Relaxed structures: ZnRhSi2

A uniaxial stress strained ZnRhSi2 along [010]. Positive strain is tensile. Indices refer to the conventional cell of the ordered crystal (Pmmn). On the tetragonal axes of the simpler crystal in which Zn and Rh aren't told apart, [010] is of the type <100>. The atoms and the rest of the lattice relaxed, so that the only stress is the imposed one.

ZnRhSi2 (P4/nmm), unstable to distortion according to a learned potential, relaxed in PBEsol (VASP):
{"group": "P4/nmm", "origin": 2, "cell": {"a": 3.544, "c": 9.137}, "sites": [["Rh", "2c", 0.25, 0.25, 0.6747], ["Si", "2b", 0.25, 0.75, 0.5], ["Si", "2c", 0.25, 0.25, 0.9465], ["Zn", "2c", 0.25, 0.25, 0.2213]]}

ZnRhSi2 (P4/nmm), unstable to distortion according to a learned potential, relaxed in LDA (our DFT code):
{"group": "P4/nmm", "origin": 2, "cell": {"a": 3.519, "c": 9.056}, "sites": [["Rh", "2c", 0.25, 0.25, 0.6751], ["Si", "2b", 0.25, 0.75, 0.5], ["Si", "2c", 0.25, 0.25, 0.947], ["Zn", "2c", 0.25, 0.25, 0.2215]]}

ZnRhSi2 (P4/nmm), unstable to distortion according to a learned potential, relaxed in HSE06 (our DFT code):
{"group": "P4/nmm", "origin": 2, "cell": {"a": 3.553, "c": 9.185}, "sites": [["Rh", "2c", 0.25, 0.25, 0.672], ["Si", "2b", 0.25, 0.75, 0.5], ["Si", "2c", 0.25, 0.25, 0.9454], ["Zn", "2c", 0.25, 0.25, 0.2212]]}

ZnRhSi2 (P4/nmm), +1.5% uniaxial strain along [010], relaxed in r2SCAN (our DFT code):
{"group": "Pmmn", "origin": 2, "cell": {"a": 3.534, "b": 3.613, "c": 9.139}, "sites": [["Rh", "2b", 0.25, 0.75, 0.6731], ["Si", "2a", 0.25, 0.25, 0.5022], ["Si", "2b", 0.25, 0.75, 0.9466], ["Zn", "2b", 0.25, 0.75, 0.2202]]}

ZnRhSi2 (P4/nmm), +1.5% uniaxial strain along [010], relaxed in PBEsol (VASP):
{"group": "Pmmn", "origin": 2, "cell": {"a": 3.515, "b": 3.598, "c": 9.118}, "sites": [["Rh", "2b", 0.25, 0.75, 0.6743], ["Si", "2a", 0.25, 0.25, 0.5025], ["Si", "2b", 0.25, 0.75, 0.9465], ["Zn", "2b", 0.25, 0.75, 0.2216]]}

ZnRhSi2 (P4/nmm), +1.5% uniaxial strain along [010], relaxed in LDA (our DFT code):
{"group": "Pmmn", "origin": 2, "cell": {"a": 3.49, "b": 3.572, "c": 9.038}, "sites": [["Rh", "2b", 0.25, 0.75, 0.6748], ["Si", "2a", 0.25, 0.25, 0.5025], ["Si", "2b", 0.25, 0.75, 0.9471], ["Zn", "2b", 0.25, 0.75, 0.2219]]}

ZnRhSi2 (P4/nmm), +1.5% uniaxial strain along [010], relaxed in HSE06 (our DFT code):
{"group": "Pmmn", "origin": 2, "cell": {"a": 3.501, "b": 3.607, "c": 9.181}, "sites": [["Rh", "2b", 0.25, 0.75, 0.6721], ["Si", "2a", 0.25, 0.25, 0.503], ["Si", "2b", 0.25, 0.75, 0.9453], ["Zn", "2b", 0.25, 0.75, 0.2211]]}

ZnRhSi2 (P4/nmm), +3% uniaxial strain along [010], relaxed in r2SCAN (our DFT code):
{"group": "Pmmn", "origin": 2, "cell": {"a": 3.496, "b": 3.667, "c": 9.126}, "sites": [["Rh", "2b", 0.25, 0.75, 0.673], ["Si", "2a", 0.25, 0.25, 0.5048], ["Si", "2b", 0.25, 0.75, 0.9468], ["Zn", "2b", 0.25, 0.75, 0.2201]]}

ZnRhSi2 (P4/nmm), +3% uniaxial strain along [010], relaxed in PBEsol (VASP):
{"group": "Pmmn", "origin": 2, "cell": {"a": 3.472, "b": 3.651, "c": 9.111}, "sites": [["Rh", "2b", 0.25, 0.75, 0.6741], ["Si", "2a", 0.25, 0.25, 0.5054], ["Si", "2b", 0.25, 0.75, 0.9468], ["Zn", "2b", 0.25, 0.75, 0.2215]]}

ZnRhSi2 (P4/nmm), +3% uniaxial strain along [010], relaxed in LDA (our DFT code):
{"group": "Pmmn", "origin": 2, "cell": {"a": 3.449, "b": 3.625, "c": 9.029}, "sites": [["Rh", "2b", 0.25, 0.75, 0.6746], ["Si", "2a", 0.25, 0.25, 0.5054], ["Si", "2b", 0.25, 0.75, 0.9472], ["Zn", "2b", 0.25, 0.75, 0.2219]]}

ZnRhSi2 (P4/nmm), +3% uniaxial strain along [010], relaxed in HSE06 (our DFT code):
{"group": "Pmmn", "origin": 2, "cell": {"a": 3.457, "b": 3.66, "c": 9.177}, "sites": [["Rh", "2b", 0.25, 0.75, 0.6719], ["Si", "2a", 0.25, 0.25, 0.5057], ["Si", "2b", 0.25, 0.75, 0.9446], ["Zn", "2b", 0.25, 0.75, 0.2215]]}

ZnRhSi2 (P4/nmm), +4.5% uniaxial strain along [010], relaxed in r2SCAN (our DFT code):
{"group": "Pmmn", "origin": 2, "cell": {"a": 3.463, "b": 3.72, "c": 9.116}, "sites": [["Rh", "2b", 0.25, 0.75, 0.6728], ["Si", "2a", 0.25, 0.25, 0.5071], ["Si", "2b", 0.25, 0.75, 0.9465], ["Zn", "2b", 0.25, 0.75, 0.2206]]}

ZnRhSi2 (P4/nmm), +4.5% uniaxial strain along [010], relaxed in PBEsol (VASP):
{"group": "Pmmn", "origin": 2, "cell": {"a": 3.424, "b": 3.704, "c": 9.109}, "sites": [["Rh", "2b", 0.25, 0.75, 0.6741], ["Si", "2a", 0.25, 0.25, 0.5084], ["Si", "2b", 0.25, 0.75, 0.9463], ["Zn", "2b", 0.25, 0.75, 0.2218]]}

ZnRhSi2 (P4/nmm), +4.5% uniaxial strain along [010], relaxed in LDA (our DFT code):
{"group": "Pmmn", "origin": 2, "cell": {"a": 3.4, "b": 3.678, "c": 9.028}, "sites": [["Rh", "2b", 0.25, 0.75, 0.6746], ["Si", "2a", 0.25, 0.25, 0.5085], ["Si", "2b", 0.25, 0.75, 0.9469], ["Zn", "2b", 0.25, 0.75, 0.222]]}

ZnRhSi2 (P4/nmm), +4.5% uniaxial strain along [010], relaxed in HSE06 (our DFT code):
{"group": "Pmmn", "origin": 2, "cell": {"a": 3.427, "b": 3.714, "c": 9.167}, "sites": [["Rh", "2b", 0.25, 0.75, 0.6715], ["Si", "2a", 0.25, 0.25, 0.5079], ["Si", "2b", 0.25, 0.75, 0.9442], ["Zn", "2b", 0.25, 0.75, 0.2216]]}

ZnRhSi2 (P4/nmm), +4.5% uniaxial strain along [010], other dimensions held, relaxed in r2SCAN (our DFT code):
{"group": "Pmmn", "origin": 2, "cell": {"a": 3.56, "b": 3.72, "c": 9.162}, "sites": [["Rh", "2b", 0.25, 0.75, 0.6708], ["Si", "2a", 0.25, 0.25, 0.5042], ["Si", "2b", 0.25, 0.75, 0.9461], ["Zn", "2b", 0.25, 0.75, 0.2211]]}

ZnRhSi2 (P4/nmm), +4.5% uniaxial strain along [010], other dimensions held, relaxed in PBEsol (VASP):
{"group": "Pmmn", "origin": 2, "cell": {"a": 3.544, "b": 3.704, "c": 9.137}, "sites": [["Rh", "2b", 0.25, 0.75, 0.6719], ["Si", "2a", 0.25, 0.25, 0.5045], ["Si", "2b", 0.25, 0.75, 0.9461], ["Zn", "2b", 0.25, 0.75, 0.2231]]}

ZnRhSi2 (P4/nmm), +4.5% uniaxial strain along [010], other dimensions held, relaxed in LDA (our DFT code):
{"group": "Pmmn", "origin": 2, "cell": {"a": 3.519, "b": 3.678, "c": 9.056}, "sites": [["Rh", "2b", 0.25, 0.75, 0.6725], ["Si", "2a", 0.25, 0.25, 0.5046], ["Si", "2b", 0.25, 0.75, 0.9466], ["Zn", "2b", 0.25, 0.75, 0.2234]]}

ZnRhSi2 (P4/nmm), +4.5% uniaxial strain along [010], other dimensions held, relaxed in HSE06 (our DFT code):
{"group": "Pmmn", "origin": 2, "cell": {"a": 3.554, "b": 3.714, "c": 9.184}, "sites": [["Rh", "2b", 0.25, 0.75, 0.6697], ["Si", "2a", 0.25, 0.25, 0.5043], ["Si", "2b", 0.25, 0.75, 0.9439], ["Zn", "2b", 0.25, 0.75, 0.2229]]}
